Relaxed structures: NiFe

One point defect at a time was put into NiFe: Fe vacancy; Ni vacancy. The perfect cell has 32 atoms. Its lattice was held, and the atoms relaxed.

A neutral Ni vacancy in NiFe (R-3m), 32-atom cell, spin-polarized, relaxed in PBE (VASP):
{"group": "R-3m", "cell": {"a": 10.05, "c": 12.402}, "sites": [["Fe", "3b", 0, 0, 0.5], ["Fe", "9d", 0, 0.5, 0.5], ["Fe", "18g", 0, 0.2498, 0.5], ["Fe", "18h", 0.0829, 0.1659, 0.1636], ["Ni", "9e", 0, 0.5, 0], ["Ni", "18f", 0, 0.2489, 0], ["Ni", "18h", 0.0834, 0.1668, 0.6677]]}
